Relaxed structures: W2MoO9

In W2MoO9, every W atom was replaced by Cr or Te. Each began in the structure of W2MoO9, and the atoms and the lattice relaxed within its symmetry.

Cr2MoO9 (P4/mmm), unstable to distortion according to a learned potential, relaxed in PBEsol (VASP):
{"group": "P4/mmm", "cell": {"a": 3.671, "c": 10.914}, "sites": [["Cr", "2g", 0, 0, 0.3375], ["Mo", "1a", 0, 0, 0], ["O", "1b", 0, 0, 0.5], ["O", "2f", 0, 0.5, 0], ["O", "2g", 0, 0, 0.1738], ["O", "4i", 0, 0.5, 0.3379]]}

Te2MoO9 (P4/mmm), unstable to distortion according to a learned potential, relaxed in PBEsol (VASP) (doubtful):
{"group": "P4/mmm", "cell": {"a": 3.799, "c": 11.393}, "sites": [["Mo", "1a", 0, 0, 0], ["O", "1b", 0, 0, 0.5], ["O", "2f", 0, 0.5, 0], ["O", "2g", 0, 0, 0.1647], ["O", "4i", 0, 0.5, 0.3298], ["Te", "2g", 0, 0, 0.333]]}

Te2MoO9 (P4/mmm), held on the lattice of W2MoO9, relaxed in PBEsol (VASP):
{"group": "P4/mmm", "cell": {"a": 3.803, "c": 11.407}, "sites": [["Mo", "1a", 0, 0, 0], ["O", "1b", 0, 0, 0.5], ["O", "2f", 0, 0.5, 0], ["O", "2g", 0, 0, 0.1646], ["O", "4i", 0, 0.5, 0.3298], ["Te", "2g", 0, 0, 0.3329]]}
